Relaxed structures from a DFT study of Pd on La's site in La2O3 (P-3m1)

They can include metastable forms and reference structures, such as a clean host or a free molecule. Learned potentials proposed many of the starting structures, and made any amorphous part.

A periodic cell (La23O36Pd, charge -1), relaxed in r2SCAN:
60
Lattice="7.8705 0 -6.1266 -3.9353 6.8161 -6.1266 3.9353 6.8161 6.1266" pbc="T T T"
O 3.992 9.125 -8.497
O 1.972 5.696 -8.306
O 5.917 5.716 -8.339
La 1.994 7.977 -7.759
La 5.915 7.968 -7.683
La 3.946 4.544 -7.644
O 5.661 3.592 -6.276
O 3.974 6.892 -6.17
O 2.066 10.194 -6.168
O 5.877 10.153 -6.208
O 1.921 3.42 -6.099
O 0.037 6.744 -6.102
O 7.854 6.883 -6.131
La 0.067 9.089 -4.662
La 3.927 2.302 -4.577
La -1.988 5.658 -4.638
La 1.909 5.667 -4.597
La 5.864 5.667 -4.647
La 3.956 9.075 -4.646
La 7.875 9.059 -4.615
La 5.947 12.543 -4.632
Pd 8.775 2.807 -4.185
O 7.843 4.589 -4.063
O -1.947 7.931 -4.106
O 5.695 1.062 -3.952
O 7.873 11.328 -3.963
O 3.986 11.358 -3.985
O -0.021 4.526 -3.894
O 3.9 4.577 -3.901
O 1.997 7.917 -3.947
O 5.904 7.934 -3.948
O 5.89 5.663 -2.184
O 9.812 5.701 -2.208
O 0.027 9.052 -2.246
O 3.939 9.082 -2.186
O 7.864 9.053 -2.176
O 2.023 12.501 -2.188
O -0.007 2.273 -2.096
O 1.932 5.64 -2.083
O 3.875 2.309 -2.046
La 7.872 4.545 -1.54
La 3.951 4.579 -1.48
La 1.97 7.949 -1.504
La 5.907 7.946 -1.509
La 0.003 11.364 -1.543
La 3.97 11.353 -1.523
La 1.901 1.097 -1.394
La -0.075 4.523 -1.394
La 9.843 7.966 -1.414
O 0.016 13.339 -0.176
O 7.824 6.797 -0.058
O 3.943 6.839 -0.009
O 1.978 10.189 0
O 1.932 3.409 0.213
La 2.008 5.721 1.51
La 5.973 5.71 1.516
La 3.942 9.105 1.543
O 4.001 4.568 2.115
O 1.987 7.977 2.22
O 5.896 7.965 2.221

A periodic cell (La23O36Pd, charge +1, atomic moments summing to 1.8 μB), relaxed in r2SCAN:
60
Lattice="7.8705 0 -6.1266 -3.9353 6.8161 -6.1266 3.9353 6.8161 6.1266" pbc="T T T"
O 4.022 9.143 -8.529
O 5.903 5.765 -8.412
O 1.969 5.74 -8.241
La 1.996 8.012 -7.774
La 3.948 4.558 -7.646
La 5.921 7.957 -7.607
O 5.703 3.706 -6.239
O 5.862 10.143 -6.218
O 1.94 3.435 -6.087
O 7.81 6.85 -6.092
O 4.084 6.91 -6.143
O 2.084 10.164 -6.149
O -0.034 6.821 -6.03
La -2.014 5.593 -4.683
La 0.143 9.075 -4.706
La 3.933 2.347 -4.577
La 1.89 5.654 -4.583
La 5.833 5.709 -4.638
La 3.983 9.083 -4.596
La 7.887 9.068 -4.568
La 5.951 12.568 -4.597
Pd 8.715 2.765 -4.225
O -2.074 8.009 -4.16
O 7.874 4.439 -4.108
O 5.723 1.114 -3.958
O 2.015 7.917 -3.952
O 3.999 11.36 -3.955
O -0.041 4.519 -3.93
O 3.892 4.607 -3.894
O 5.923 7.954 -3.894
O 7.854 11.324 -3.94
O 9.792 5.664 -2.284
O -0.009 9.012 -2.303
O 5.938 5.643 -2.182
O 2.008 12.484 -2.184
O -0.005 2.262 -2.121
O 1.913 5.641 -2.064
O 3.94 9.081 -2.13
O 7.899 9.053 -2.118
O 3.876 2.326 -2.034
La -0.015 11.333 -1.582
La 3.958 4.605 -1.51
La 1.962 7.954 -1.528
La 5.934 7.95 -1.492
La 3.969 11.354 -1.524
La 1.899 1.084 -1.443
La -0.115 4.516 -1.449
La 7.901 4.564 -1.438
La 9.869 7.921 -1.443
O -0.025 13.316 -0.186
O 7.881 6.71 -0.067
O 3.918 6.81 0.012
O 1.92 10.215 0.015
O 1.85 3.365 0.232
La 5.983 5.707 1.543
La 2.067 5.767 1.459
La 3.963 9.094 1.535
O 3.994 4.542 2.065
O 1.998 7.962 2.198
O 5.926 7.962 2.192

A periodic cell (La23O36Pd, charge +3), relaxed in r2SCAN:
60
Lattice="7.8705 0 -6.1266 -3.9353 6.8161 -6.1266 3.9353 6.8161 6.1266" pbc="T T T"
O 3.752 8.979 -8.65
O 1.87 5.845 -8.45
O 5.86 5.7 -8.353
La 3.861 4.576 -7.689
La 5.798 7.886 -7.627
La 1.939 7.938 -7.413
O 5.555 3.606 -6.195
O 3.923 6.905 -6.168
O 2.047 10.131 -6.15
O 0.083 6.827 -6.079
O 7.712 6.808 -6.078
O 5.701 10.21 -6.129
O 2.06 3.504 -6.032
O 7.343 0.968 -5.191
La 3.874 2.425 -4.682
La 5.792 12.396 -4.661
La -1.991 5.581 -4.606
La 5.884 5.666 -4.613
La 0.022 9.048 -4.555
La 7.801 9.038 -4.615
La 1.916 5.642 -4.472
La 3.899 9.08 -4.507
Pd 8.422 2.529 -4.406
O 7.939 4.373 -4.085
O -2.053 7.94 -4.062
O 7.793 11.345 -4.051
O -0.041 4.527 -3.892
O 5.834 7.916 -3.89
O 3.865 11.365 -3.899
O 3.935 4.645 -3.822
O 1.94 7.922 -3.836
O -0.044 2.261 -2.159
O 4.021 2.264 -2.22
O 9.799 5.674 -2.15
O 7.808 9.083 -2.204
O 6.007 5.663 -2.096
O -0.09 9.049 -2.145
O 1.886 12.564 -2.094
O 1.927 5.603 -1.963
O 3.917 9.109 -2.03
La 1.976 1.225 -1.527
La 7.875 4.4 -1.538
La 4.017 4.567 -1.477
La 5.878 7.964 -1.493
La 9.77 8.019 -1.494
La -0.026 11.287 -1.543
La 3.887 11.425 -1.484
La -0.11 4.497 -1.4
La 1.928 7.931 -1.435
O 0.054 0.035 -0.011
O 1.906 10.269 -0.002
O 3.952 6.759 0.067
O 1.776 3.22 0.17
O 8.082 7.002 0.236
La 2.028 5.73 1.512
La 3.91 9.104 1.529
La 5.888 5.758 1.566
O 1.929 7.953 2.13
O 3.947 4.511 2.161
O 5.896 8.019 2.166

A periodic cell (La23O36Pd, charge +3, atomic moments summing to 1.8 μB), relaxed in r2SCAN:
60
Lattice="7.8705 0 -6.1266 -3.9353 6.8161 -6.1266 3.9353 6.8161 6.1266" pbc="T T T"
O 3.855 9.027 -8.641
O 1.869 5.853 -8.455
O 5.852 5.685 -8.339
La 3.845 4.575 -7.686
La 5.833 7.882 -7.611
La 1.974 7.95 -7.451
O 5.522 3.599 -6.198
O 3.907 6.908 -6.168
O 7.685 6.818 -6.101
O 0.098 6.866 -6.069
O 2.041 10.108 -6.147
O 5.714 10.229 -6.126
O 2.042 3.499 -6.02
O 7.205 0.912 -5.359
La 3.866 2.414 -4.685
La 5.793 12.391 -4.671
La -1.997 5.573 -4.595
La 5.842 5.664 -4.611
La 7.794 9.044 -4.612
La 0.071 9.052 -4.553
La 1.902 5.647 -4.46
La 3.906 9.083 -4.509
Pd 8.652 2.642 -4.317
O 7.864 4.397 -4.136
O -2.019 7.913 -4.035
O 7.789 11.342 -4.031
O -0.053 4.532 -3.873
O 5.832 7.916 -3.895
O 3.86 11.36 -3.896
O 3.904 4.627 -3.82
O 1.968 7.914 -3.811
O 4.026 2.25 -2.23
O 9.783 5.672 -2.182
O 7.791 9.083 -2.207
O -0.042 2.258 -2.135
O 5.978 5.647 -2.104
O -0.066 9.053 -2.135
O 1.903 12.571 -2.085
O 3.918 9.12 -2.029
O 1.91 5.596 -1.938
La -0.027 11.298 -1.555
La 1.979 1.215 -1.519
La 7.874 4.423 -1.547
La 3.997 4.553 -1.47
La 5.866 7.949 -1.494
La 9.749 8.02 -1.508
La 3.892 11.424 -1.486
La -0.129 4.495 -1.381
La 1.942 7.93 -1.421
O -0.027 13.554 -0.055
O 1.921 10.289 0.015
O 3.958 6.771 0.062
O 1.895 3.239 0.211
O 8.01 6.958 0.199
La 2.036 5.725 1.511
La 3.907 9.11 1.539
La 5.898 5.767 1.564
O 1.925 7.954 2.116
O 3.962 4.528 2.17
O 5.889 8.023 2.187

A periodic cell (La23O36Pd, charge -3), relaxed in r2SCAN:
60
Lattice="7.8705 0 -6.1266 -3.9353 6.8161 -6.1266 3.9353 6.8161 6.1266" pbc="T T T"
O 1.95 5.601 -8.35
O 5.931 5.702 -8.274
La 3.944 4.487 -7.653
La 1.896 7.845 -7.68
La 5.924 7.984 -7.733
O 3.858 9.017 -7.255
O 5.598 3.426 -6.269
O 0 6.692 -6.207
O 6.175 10.285 -6.113
O 3.862 6.449 -6.049
La 3.925 9.079 -4.793
La 1.947 5.649 -4.66
La 5.806 5.603 -4.677
La 7.866 9.059 -4.672
La -0.034 9.203 -4.666
La 5.99 12.492 -4.656
La 3.982 2.213 -4.576
La -1.961 5.655 -4.622
O 5.856 7.915 -4.107
O 1.948 7.98 -4.125
O 3.975 11.33 -4.101
Pd 8.731 2.747 -4.017
O 7.775 4.568 -3.983
O -1.912 7.863 -4.01
O 5.82 1.042 -3.883
O -0.019 4.488 -3.921
O 3.885 4.463 -3.918
O 7.933 11.324 -3.944
O 1.917 5.741 -2.265
O 7.828 9.005 -2.259
O 3.923 9.064 -2.278
O 5.9 5.698 -2.237
O 0.047 9.068 -2.247
O 2.022 12.487 -2.236
O 3.912 2.212 -2.098
O -0.013 2.252 -2.113
O 9.755 5.72 -2.146
La 7.838 4.519 -1.588
La 5.871 7.941 -1.585
La 1.975 7.954 -1.587
La 3.928 11.313 -1.584
La 0.036 4.517 -1.463
La 3.899 4.549 -1.523
La 9.819 7.987 -1.452
La -0.028 11.372 -1.546
La 1.911 1.096 -1.442
O 2.116 3.665 -0.233
O 3.946 6.891 -0.062
O 5.805 10.167 -0.055
O 0.069 13.333 -0.148
O 0.064 6.829 -0.047
O 7.825 6.867 -0.029
O 2.023 10.164 -0.04
O 5.655 3.634 0.074
La 1.917 5.658 1.525
La 5.92 5.691 1.47
La 3.936 9.064 1.514
O 3.921 4.644 2.179
O 1.986 7.946 2.192
O 5.885 7.968 2.219

A periodic cell (La23O36Pd, charge -2, atomic moments summing to 0.9 μB), relaxed in r2SCAN:
60
Lattice="7.8705 0 -6.1266 -3.9353 6.8161 -6.1266 3.9353 6.8161 6.1266" pbc="T T T"
O 1.95 5.62 -8.356
O 5.929 5.702 -8.286
La 3.933 4.5 -7.654
La 1.917 7.866 -7.708
La 5.972 7.958 -7.716
O 3.923 9.066 -7.594
O 5.613 3.472 -6.277
O 0.02 6.693 -6.177
O 3.869 6.537 -6.056
O 6.143 10.249 -6.117
La 3.941 9.067 -4.808
La 5.788 5.613 -4.662
La 0.026 9.157 -4.667
La 5.984 12.499 -4.653
La 3.96 2.222 -4.576
La -1.961 5.65 -4.631
La 1.938 5.645 -4.635
La 7.86 9.068 -4.648
Pd 8.718 2.772 -4.279
O 5.857 7.915 -4.077
O 1.985 7.952 -4.083
O 3.978 11.315 -4.109
O 7.785 4.606 -4.015
O -1.931 7.881 -4.048
O 5.811 1.065 -3.91
O -0.025 4.496 -3.896
O 3.874 4.468 -3.897
O 7.924 11.331 -3.945
O 0.045 9.059 -2.273
O 3.93 9.066 -2.297
O 1.912 5.684 -2.182
O 5.854 5.676 -2.206
O 9.772 5.71 -2.168
O 7.82 9.015 -2.227
O 2.023 12.472 -2.228
O 3.889 2.234 -2.074
O -0.004 2.257 -2.091
La 7.833 4.582 -1.569
La 1.988 7.947 -1.575
La 5.867 7.948 -1.571
La 3.939 11.309 -1.586
La 3.888 4.535 -1.491
La -0.017 11.357 -1.546
La 1.904 1.065 -1.427
La -0.021 4.512 -1.43
La 9.818 7.993 -1.431
O 0.062 13.328 -0.163
O 7.813 6.828 -0.051
O 0.033 6.877 -0.058
O 2.056 3.543 0.007
O 3.909 6.876 -0.036
O 2.024 10.16 -0.044
O 5.804 10.179 -0.035
O 5.721 3.56 0.065
La 1.955 5.72 1.53
La 5.923 5.681 1.489
La 3.941 9.077 1.532
O 3.923 4.616 2.166
O 1.986 7.972 2.223
O 5.886 7.952 2.22

A periodic cell (La23O36Pd, atomic moments summing to 0.9 μB), relaxed in r2SCAN:
60
Lattice="7.8705 0 -6.1266 -3.9353 6.8161 -6.1266 3.9353 6.8161 6.1266" pbc="T T T"
O 4.007 9.136 -8.505
O 5.918 5.747 -8.379
O 1.978 5.724 -8.274
La 2.01 8.002 -7.772
La 3.958 4.553 -7.65
La 5.914 7.961 -7.632
O 5.701 3.652 -6.246
O 4.048 6.906 -6.157
O 5.876 10.14 -6.203
O 2.087 10.179 -6.155
O 1.937 3.439 -6.092
O 0.003 6.79 -6.057
O 7.835 6.857 -6.102
La -1.997 5.637 -4.656
La 0.112 9.08 -4.698
La 3.942 2.331 -4.576
La 1.903 5.665 -4.591
La 5.87 5.677 -4.624
La 3.978 9.078 -4.606
La 7.883 9.067 -4.581
La 5.957 12.563 -4.609
Pd 8.696 2.774 -4.238
O -2.032 8.008 -4.124
O 5.731 1.102 -3.966
O 7.885 4.508 -4.045
O 2.01 7.921 -3.954
O 7.872 11.33 -3.952
O 4 11.362 -3.971
O -0.028 4.528 -3.917
O 3.907 4.6 -3.901
O 5.92 7.933 -3.914
O 0.001 9.029 -2.288
O 5.922 5.65 -2.167
O 9.811 5.68 -2.244
O 2.015 12.492 -2.188
O -0.004 2.263 -2.116
O 1.928 5.648 -2.078
O 3.944 9.089 -2.149
O 7.883 9.057 -2.14
O 3.888 2.321 -2.04
La -0.002 11.345 -1.568
La 3.952 4.595 -1.499
La 7.896 4.555 -1.463
La 5.923 7.947 -1.494
La 1.965 7.957 -1.526
La 3.974 11.365 -1.524
La 1.909 1.098 -1.423
La -0.085 4.517 -1.426
La 9.862 7.95 -1.429
O 0.009 13.333 -0.171
O 7.86 6.762 -0.053
O 3.933 6.829 0.002
O 1.945 10.213 0.009
O 1.879 3.388 0.191
La 5.986 5.717 1.539
La 2.052 5.751 1.485
La 3.955 9.103 1.539
O 4 4.549 2.077
O 1.994 7.973 2.206
O 5.919 7.973 2.203

A periodic cell (La23O36Pd, charge +2, atomic moments summing to 0.9 μB), relaxed in r2SCAN:
60
Lattice="7.8705 0 -6.1266 -3.9353 6.8161 -6.1266 3.9353 6.8161 6.1266" pbc="T T T"
O 3.806 8.997 -8.627
O 1.88 5.852 -8.47
O 5.854 5.672 -8.319
La 3.849 4.565 -7.685
La 5.825 7.893 -7.659
La 1.963 7.939 -7.436
O 5.509 3.592 -6.182
O 3.901 6.906 -6.168
O 2.046 10.121 -6.158
O 0.122 6.809 -6.098
O 7.716 6.844 -6.098
O 5.716 10.216 -6.138
O 2.038 3.497 -6.024
O 7.242 0.879 -5.322
La 3.857 2.416 -4.669
La 5.817 12.403 -4.692
La -2.004 5.592 -4.591
La 5.851 5.663 -4.618
La 7.807 9.03 -4.607
La 0.028 9.068 -4.553
La 1.9 5.655 -4.466
La 3.904 9.09 -4.52
Pd 8.584 2.607 -4.333
O 7.863 4.431 -4.143
O -1.969 7.884 -4.065
O 7.796 11.326 -4.027
O -0.048 4.534 -3.865
O 5.831 7.918 -3.897
O 3.867 11.369 -3.912
O 3.905 4.634 -3.813
O 1.956 7.927 -3.828
O 4.011 2.25 -2.21
O 9.77 5.666 -2.171
O 7.803 9.068 -2.193
O -0.045 2.272 -2.119
O 5.97 5.656 -2.101
O -0.066 9.069 -2.141
O 1.916 12.569 -2.099
O 1.911 5.615 -1.954
O 3.925 9.121 -2.048
La 7.858 4.404 -1.578
La 1.959 1.218 -1.479
La 3.985 4.554 -1.461
La 5.865 7.95 -1.495
La 9.774 8.004 -1.455
La -0.026 11.312 -1.547
La 3.9 11.433 -1.493
La -0.109 4.502 -1.363
La 1.937 7.947 -1.428
O -0.013 13.517 -0.087
O 3.963 6.787 0.049
O 1.927 10.259 -0.001
O 1.908 3.273 0.18
O 8.004 6.99 0.235
La 2.01 5.714 1.52
La 5.904 5.778 1.564
La 3.898 9.115 1.553
O 1.938 7.953 2.141
O 3.965 4.545 2.17
O 5.875 8.028 2.205

A periodic cell (La23O36Pd, charge +1), relaxed in r2SCAN:
60
Lattice="7.8705 0 -6.1266 -3.9353 6.8161 -6.1266 3.9353 6.8161 6.1266" pbc="T T T"
O 3.865 9.033 -8.587
O 1.883 5.841 -8.495
O 5.842 5.674 -8.299
La 3.842 4.556 -7.691
La 5.856 7.919 -7.672
La 1.985 7.945 -7.476
O 5.474 3.576 -6.175
O 3.857 6.893 -6.169
O 2.024 10.101 -6.163
O 0.15 6.815 -6.103
O 7.724 6.856 -6.129
O 5.745 10.195 -6.127
O 2.023 3.495 -6.018
O 7.036 0.733 -5.411
La 3.836 2.408 -4.674
La 5.823 12.355 -4.73
La -2.019 5.623 -4.581
La 5.836 5.641 -4.622
La 7.804 9.017 -4.61
La 1.894 5.664 -4.477
La 0.048 9.079 -4.549
La 3.902 9.081 -4.536
Pd 8.765 2.739 -4.213
O 7.826 4.528 -4.131
O -1.931 7.881 -4.057
O 7.805 11.306 -4.018
O -0.059 4.55 -3.852
O 5.831 7.908 -3.912
O 3.847 11.353 -3.922
O 3.878 4.607 -3.816
O 1.978 7.918 -3.815
O 4.005 2.231 -2.225
O 7.793 9.059 -2.197
O -0.045 2.296 -2.094
O 5.932 5.641 -2.116
O 9.773 5.678 -2.142
O -0.023 9.065 -2.129
O 3.937 9.128 -2.062
O 1.94 12.591 -2.084
O 1.902 5.614 -1.961
La 7.852 4.427 -1.609
La 3.962 4.537 -1.452
La 5.862 7.926 -1.497
La 9.778 8.001 -1.451
La -0.009 11.321 -1.547
La 3.903 11.434 -1.501
La 1.946 1.224 -1.445
La 1.957 7.94 -1.419
La -0.113 4.527 -1.349
O -0.001 13.445 -0.118
O 3.973 6.791 0.025
O 1.959 10.268 -0.005
O 2.008 3.341 0.201
O 7.87 6.951 0.194
La 2.005 5.678 1.545
La 5.91 5.799 1.562
La 3.889 9.135 1.566
O 1.943 7.952 2.128
O 3.996 4.562 2.195
O 5.853 8.046 2.232

A periodic cell (La23O36Pd, charge -2, atomic moments summing to 1 μB), relaxed in r2SCAN:
60
Lattice="7.8705 0 -6.1266 -3.9353 6.8161 -6.1266 3.9353 6.8161 6.1266" pbc="T T T"
O 1.978 5.657 -8.325
O 5.928 5.706 -8.3
O 3.942 9.091 -8.13
La 1.961 7.927 -7.731
La 5.947 7.974 -7.7
La 3.954 4.521 -7.643
O 5.651 3.539 -6.277
O 0.038 6.707 -6.149
O 3.92 6.751 -6.096
O 5.994 10.188 -6.137
La 0.035 9.149 -4.655
La 3.943 9.076 -4.708
La 3.939 2.258 -4.586
La -1.962 5.661 -4.624
La 1.931 5.676 -4.625
La 5.826 5.651 -4.649
La 7.873 9.064 -4.628
La 5.968 12.517 -4.64
Pd 8.745 2.792 -4.142
O -1.878 7.886 -4.051
O 7.81 4.661 -4.009
O 5.891 7.932 -3.994
O 1.978 7.95 -4.007
O 3.984 11.35 -4.029
O 7.905 11.329 -3.954
O 5.734 1.043 -3.944
O -0.01 4.518 -3.887
O 3.883 4.526 -3.922
O 3.935 9.08 -2.26
O 1.925 5.694 -2.166
O 5.862 5.68 -2.187
O 9.799 5.717 -2.154
O 7.847 9.039 -2.191
O 0.043 9.086 -2.233
O 2.032 12.498 -2.201
O 0.003 2.274 -2.085
O 3.901 2.265 -2.097
La 7.839 4.564 -1.56
La 3.894 4.548 -1.491
La 5.88 7.949 -1.531
La 1.979 7.96 -1.534
La 3.964 11.337 -1.544
La 0.002 11.387 -1.528
La 1.922 1.099 -1.41
La -0.021 4.529 -1.405
La 9.841 7.987 -1.41
O 0.049 13.35 -0.156
O 5.88 3.47 0.039
O 2.104 3.554 -0.02
O 7.798 6.831 -0.044
O 0.03 6.894 -0.027
O 3.919 6.88 -0.015
O 2.023 10.173 -0.015
O 5.818 10.202 -0.009
La 1.971 5.713 1.532
La 5.954 5.698 1.5
La 3.939 9.095 1.535
O 3.969 4.611 2.162
O 1.987 7.979 2.24
O 5.888 7.962 2.228

A periodic cell (La47O72Pd, charge -1), relaxed in r2SCAN:
120
Lattice="-11.8058 -6.8161 0 0 -13.6322 0 -7.8705 0 12.2532" pbc="T T T"
O -5.91 -17.034 0.011
O -7.867 -13.632 0.009
O -9.849 -10.247 0.008
O -7.846 -6.857 0.007
O -3.962 -6.803 0.001
O -0.014 -6.768 0.002
O -9.871 -17.055 0.209
La -9.789 -14.735 1.516
La -5.862 -14.742 1.519
La -11.811 -11.374 1.518
La -7.862 -11.342 1.506
La -3.896 -11.323 1.51
La -9.881 -7.971 1.505
La -2.008 -7.97 1.503
La -5.933 -7.95 1.518
La -7.826 -4.521 1.521
La -3.925 -4.54 1.511
La -1.925 -1.098 1.519
Pd -10.887 -17.639 1.973
O -11.827 -15.86 2.075
O -9.824 -5.714 2.076
O -7.818 -15.877 2.186
O -2.144 -12.583 2.177
O -9.829 -12.476 2.182
O -5.889 -12.475 2.167
O -11.809 -9.117 2.222
O -7.894 -9.086 2.188
O -3.966 -9.056 2.217
O -5.887 -5.681 2.187
O -1.977 -5.682 2.183
O -3.91 -2.268 2.173
O -11.737 -18.124 3.786
O -9.825 -14.746 3.948
O -13.763 -14.766 3.961
O -5.891 -14.76 3.975
O -11.804 -11.369 3.982
O -7.859 -11.352 3.958
O -3.944 -11.32 3.997
O -13.757 -7.951 4.01
O -9.85 -7.936 3.968
O -5.926 -7.949 3.981
O -7.858 -4.552 3.958
O -3.935 -4.541 3.969
La -13.735 -19.266 4.498
La -11.791 -15.885 4.596
La -7.87 -15.906 4.62
La -13.771 -12.494 4.622
La -9.821 -12.481 4.628
La -5.896 -12.486 4.617
La -11.806 -9.092 4.643
La -7.887 -9.086 4.629
La -3.937 -9.064 4.639
La -9.839 -5.669 4.6
La -5.893 -5.683 4.637
La -3.925 -2.271 4.62
O -13.698 -17.026 6.086
O -9.873 -17.049 6.082
O -11.795 -13.639 6.131
O -7.879 -13.618 6.126
O -13.785 -10.237 6.117
O -9.82 -10.23 6.123
O -7.886 -6.831 6.149
O -3.935 -6.829 6.121
O -11.797 -6.708 6.085
O -5.917 -3.433 6.125
O -3.974 -13.614 6.159
O -5.926 -10.22 6.176
La -13.777 -14.776 7.627
La -9.857 -14.748 7.644
La -15.753 -11.374 7.633
La -11.812 -11.363 7.644
La -13.806 -7.923 7.602
La -9.828 -7.935 7.644
La -7.875 -4.558 7.629
La -11.833 -4.538 7.629
La -5.912 -1.126 7.639
La -15.794 -18.203 7.664
La -7.88 -11.357 7.683
La -5.935 -7.994 7.685
O -11.821 -9.067 8.229
O -15.743 -15.921 8.307
O -11.819 -15.897 8.296
O -13.784 -12.509 8.279
O -9.842 -12.483 8.326
O -5.938 -12.5 8.349
O -15.745 -9.101 8.261
O -13.817 -5.656 8.305
O -9.854 -5.661 8.281
O -5.908 -5.722 8.297
O -7.888 -2.276 8.256
O -7.897 -9.101 8.354
O -13.82 -7.926 10.03
O -7.867 -4.583 10.046
O -13.799 -14.778 10.073
O -9.878 -14.756 10.061
O -15.757 -11.375 10.068
O -11.833 -11.375 10.053
O -17.694 -7.959 10.06
O -9.841 -7.921 10.058
O -11.838 -4.543 10.078
O -15.814 -18.176 10.163
O -17.737 -14.826 10.162
O -7.896 -11.364 10.155
La -11.81 -15.901 10.743
La -17.731 -12.514 10.746
La -13.777 -12.499 10.737
La -15.747 -9.092 10.729
La -11.825 -9.078 10.711
La -13.807 -5.684 10.746
La -9.852 -5.664 10.738
La -7.889 -2.277 10.723
La -15.727 -15.901 10.751
La -9.854 -12.493 10.82
La -17.795 -19.361 10.865
La -7.961 -9.123 10.867
O -10.108 -10.042 12.098
O -7.868 -0.304 12.103
O -11.842 -13.642 12.196
O -13.829 -10.196 12.236
O -9.852 -3.456 12.224

A periodic cell (La47O72Pd, charge +1), relaxed in r2SCAN:
120
Lattice="-11.8058 -6.8161 0 0 -13.6322 0 -7.8705 0 12.2532" pbc="T T T"
O -11.799 -20.022 0.111
O -10.214 -17.253 0.111
O -11.808 -13.808 0.136
O -3.783 -13.552 0.137
O -1.598 -10.448 0.112
O -8.018 -6.727 0.135
Pd -11.805 -18.179 1.212
La -9.923 -14.86 1.526
La -5.872 -14.76 1.489
La -11.81 -11.393 1.486
La -7.871 -11.363 1.524
La -3.813 -11.393 1.525
La -1.888 -8.039 1.517
La -5.927 -7.934 1.488
La -9.871 -7.835 1.526
La -7.982 -4.573 1.519
La -3.934 -4.547 1.49
La -1.932 -1.028 1.518
O -7.895 -15.918 2.042
O -11.801 -9.064 2.04
O -3.914 -9.108 2.04
O -9.832 -12.551 2.147
O -5.86 -12.467 2.146
O -7.918 -9.069 2.147
O -5.947 -5.654 2.13
O -1.969 -5.736 2.128
O -3.887 -2.249 2.13
O -11.806 -16.364 2.24
O -1.571 -12.272 2.24
O -10.233 -5.453 2.239
O -13.717 -14.798 3.874
O -9.893 -14.804 3.895
O -5.897 -14.766 3.898
O -11.805 -11.368 3.896
O -3.881 -11.395 3.894
O -5.909 -7.952 3.898
O -13.777 -7.892 3.876
O -9.839 -7.89 3.894
O -7.922 -4.582 3.877
O -3.935 -4.546 3.917
O -7.872 -11.362 3.99
La -7.867 -15.919 4.595
La -13.776 -12.511 4.579
La -9.864 -12.526 4.589
La -5.868 -12.507 4.588
La -11.816 -9.086 4.595
La -7.882 -9.055 4.589
La -3.925 -9.084 4.593
La -5.912 -5.674 4.581
La -3.921 -2.27 4.582
La -13.763 -19.317 4.678
La -11.815 -15.917 4.677
La -9.844 -5.67 4.677
O -11.807 -18.178 5.032
O -7.871 -13.723 6.11
O -15.703 -13.643 6.071
O -11.83 -13.644 6.068
O -13.783 -10.191 6.072
O -9.914 -10.182 6.11
O -5.829 -10.183 6.111
O -7.87 -6.794 6.069
O -5.928 -3.439 6.072
O -3.915 -0.016 6.069
O -14.041 -16.85 6.194
O -11.839 -7.144 6.195
O -9.538 -3.276 6.195
La -13.758 -14.752 7.638
La -15.741 -11.362 7.624
La -7.871 -11.363 7.57
La -13.798 -7.949 7.638
La -7.863 -4.57 7.637
La -11.806 -4.546 7.593
La -15.753 -18.089 7.657
La -9.758 -14.804 7.656
La -11.799 -11.354 7.656
La -9.908 -8.008 7.656
La -5.902 -7.965 7.655
La -5.913 -1.134 7.655
O -9.844 -12.503 8.243
O -5.895 -12.499 8.243
O -7.874 -9.084 8.243
O -11.763 -15.923 8.255
O -13.761 -12.454 8.31
O -15.785 -9.1 8.307
O -9.875 -5.711 8.257
O -5.871 -5.715 8.307
O -13.78 -5.636 8.257
O -15.727 -15.823 8.395
O -11.885 -9.117 8.396
O -7.808 -2.329 8.395
O -7.871 -11.362 9.924
O -13.677 -14.724 10.12
O -15.742 -11.36 10.069
O -13.861 -7.893 10.12
O -7.879 -4.652 10.119
O -11.806 -4.547 10.079
O -15.779 -18.106 10.154
O -17.706 -14.83 10.169
O -9.758 -14.773 10.154
O -11.757 -11.328 10.171
O -9.882 -8.022 10.155
O -17.764 -7.928 10.169
La -17.76 -19.272 10.733
La -11.737 -15.933 10.745
La -9.776 -12.475 10.734
La -7.882 -9.156 10.733
La -9.895 -5.727 10.746
La -13.786 -5.609 10.746
La -15.623 -15.815 10.76
La -17.66 -12.54 10.76
La -13.762 -12.433 10.763
La -15.803 -9.108 10.76
La -11.943 -9.032 10.761
La -7.853 -2.422 10.76
O -13.718 -17.008 12.2
O -15.691 -13.603 12.2
O -17.704 -10.286 12.2
O -13.828 -10.196 12.2
O -11.862 -6.788 12.2
O -9.838 -3.474 12.2
